Relaxed structures: Hf3WAl2C2

The amount of Si in Hf3WAl2C2 was varied, by putting it in place of one C atom (next to 3 Hf and 3 W) in cells of 32 and 16 atoms. In each cell the atoms and the lattice relaxed.

Hf3WAl2C2 (P3m1), relaxed in r2SCAN (VASP):
{"group": "P3m1", "cell": {"a": 3.19, "c": 14.065}, "sites": [["Al", "1b", "1/3", "2/3", 0.2533], ["Al", "1c", "2/3", "1/3", 0.7397], ["C", "1a", 0, 0, 0.5095], ["C", "1a", 0, 0, 0.9966], ["Hf", "1b", "1/3", "2/3", 0.9053], ["Hf", "1c", "2/3", "1/3", 0.086], ["Hf", "1c", "2/3", "1/3", 0.4195], ["W", "1b", "1/3", "2/3", 0.59]]}

Hf3WAl2C2 (P3m1), relaxed in PBE (CP2K):
{"group": "P3m1", "cell": {"a": 3.193, "c": 14.1}, "sites": [["Al", "1b", "1/3", "2/3", 0.2531], ["Al", "1c", "2/3", "1/3", 0.7398], ["C", "1a", 0, 0, 0.5096], ["C", "1a", 0, 0, 0.9966], ["Hf", "1b", "1/3", "2/3", 0.9061], ["Hf", "1c", "2/3", "1/3", 0.0855], ["Hf", "1c", "2/3", "1/3", 0.4198], ["W", "1b", "1/3", "2/3", 0.5896]]}

Si substituting for C (next to 3 Hf and 3 W) in Hf3WAl2C2 (P3m1), 12.5% Si, relaxed in r2SCAN (VASP):
{"group": "P3m1", "cell": {"a": 6.484, "c": 14.101}, "sites": [["Al", "1b", "1/3", "2/3", 0.7504], ["Al", "1c", "2/3", "1/3", 0.2492], ["Al", "3d", 0.1667, 0.3335, 0.2503], ["Al", "3d", 0.3461, 0.173, 0.7402], ["C", "1a", 0, 0, 0.9968], ["C", "3d", 0.0002, 0.5001, 0.5063], ["C", "3d", 0.0007, 0.5003, 0.9967], ["Hf", "1b", "1/3", "2/3", 0.0846], ["Hf", "1b", "1/3", "2/3", 0.4132], ["Hf", "1c", "2/3", "1/3", 0.9078], ["Hf", "3d", 0.1658, 0.3316, 0.9064], ["Hf", "3d", 0.333, 0.1665, 0.0851], ["Hf", "3d", 0.3434, 0.1717, 0.4153], ["Si", "1a", 0, 0, 0.5268], ["W", "1c", "2/3", "1/3", 0.5863], ["W", "3d", 0.192, 0.3839, 0.5947]]}

Si substituting for C (next to 3 Hf and 3 W) in Hf3WAl2C2 (P3m1), 12.5% Si, relaxed in PBEsol (Quantum ESPRESSO):
{"group": "P3m1", "cell": {"a": 6.454, "c": 14.061}, "sites": [["Al", "1b", "1/3", "2/3", 0.7506], ["Al", "1c", "2/3", "1/3", 0.2489], ["Al", "3d", 0.167, 0.3341, 0.2504], ["Al", "3d", 0.3429, 0.1715, 0.7401], ["C", "1a", 0, 0, 0.9968], ["C", "3d", 0.0005, 0.5002, 0.9965], ["C", "3d", 0.5, 0.0001, 0.5069], ["Hf", "1b", "1/3", "2/3", 0.0845], ["Hf", "1b", "1/3", "2/3", 0.4139], ["Hf", "1c", "2/3", "1/3", 0.9075], ["Hf", "3d", 0.1658, 0.3315, 0.9066], ["Hf", "3d", 0.3331, 0.1665, 0.085], ["Hf", "3d", 0.3444, 0.1722, 0.4151], ["Si", "1a", 0, 0, 0.5257], ["W", "1c", "2/3", "1/3", 0.5863], ["W", "3d", 0.1912, 0.3825, 0.5947]]}

Si substituting for C (next to 3 Hf and 3 W) in Hf3WAl2C2 (P3m1), 12.5% Si, relaxed in PBE (CP2K):
{"group": "P3m1", "cell": {"a": 6.495, "c": 14.13}, "sites": [["Al", "1b", "1/3", "2/3", 0.751], ["Al", "1c", "2/3", "1/3", 0.2489], ["Al", "3d", 0.1663, 0.3327, 0.2502], ["Al", "3d", 0.343, 0.1715, 0.7399], ["C", "1a", 0, 0, 0.9969], ["C", "3d", 0.0005, 0.5003, 0.9965], ["C", "3d", 0.5001, 0.0001, 0.5065], ["Hf", "1b", "1/3", "2/3", 0.0841], ["Hf", "1b", "1/3", "2/3", 0.4135], ["Hf", "1c", "2/3", "1/3", 0.9081], ["Hf", "3d", 0.1657, 0.3313, 0.9071], ["Hf", "3d", 0.3331, 0.1665, 0.0846], ["Hf", "3d", 0.3439, 0.1719, 0.4157], ["Si", "1a", 0, 0, 0.5266], ["W", "1c", "2/3", "1/3", 0.5861], ["W", "3d", 0.1925, 0.3849, 0.5944]]}

Si substituting for C (next to 3 Hf and 3 W) in Hf3WAl2C2 (P3m1), 25% Si, relaxed in r2SCAN (VASP):
16
Lattice="1.6002 -2.7716 0 -3.2003 0 0 0 0 -29.1906" pbc="T T T"
C 0 0 -28.856
Hf -1.6 -0.924 -27.573
Al 0 -1.848 -25.247
W -1.6 -0.924 -23.15
C 0 0 -22.019
Hf 0 -1.848 -20.757
Al -1.6 -0.924 -18.418
Hf 0 -1.848 -16.069
C 0 0 -14.816
Hf -1.6 -0.924 -13.53
Al 0 -1.848 -11.196
W -1.6 -0.924 -9.183
Si 0 0 -7.56
Hf 0 -1.848 -5.535
Al -1.6 -0.924 -3.28
Hf 0 -1.848 -0.931

Si substituting for C (next to 3 Hf and 3 W) in Hf3WAl2C2 (P3m1), 25% Si, relaxed in PBEsol (Quantum ESPRESSO):
16
Lattice="1.5906 -2.755 0 -3.1812 0 0 0 0 -29.1903" pbc="T T T"
C 0 0 -28.846
Hf -1.591 -0.918 -27.57
Al 0 -1.837 -25.245
W -1.591 -0.918 -23.142
C 0 0 -22.022
Hf 0 -1.837 -20.758
Al -1.591 -0.918 -18.421
Hf 0 -1.837 -16.073
C 0 0 -14.819
Hf -1.591 -0.918 -13.541
Al 0 -1.837 -11.209
W -1.591 -0.918 -9.201
Si 0 0 -7.557
Hf 0 -1.837 -5.526
Al -1.591 -0.918 -3.268
Hf 0 -1.837 -0.92

Si substituting for C (next to 3 Hf and 3 W) in Hf3WAl2C2 (P3m1), 25% Si, relaxed in PBE (CP2K):
16
Lattice="1.6025 -2.7756 0 -3.2049 0 0 0 0 -29.2999" pbc="T T T"
C 0 0 -28.953
Hf -1.602 -0.925 -27.68
Al 0 -1.85 -25.339
W -1.602 -0.925 -23.227
C 0 0 -22.103
Hf 0 -1.85 -20.841
Al -1.602 -0.925 -18.491
Hf 0 -1.85 -16.13
C 0 0 -14.88
Hf -1.602 -0.925 -13.601
Al 0 -1.85 -11.253
W -1.602 -0.925 -9.224
Si 0 0 -7.583
Hf 0 -1.85 -5.554
Al -1.602 -0.925 -3.277
Hf 0 -1.85 -0.915
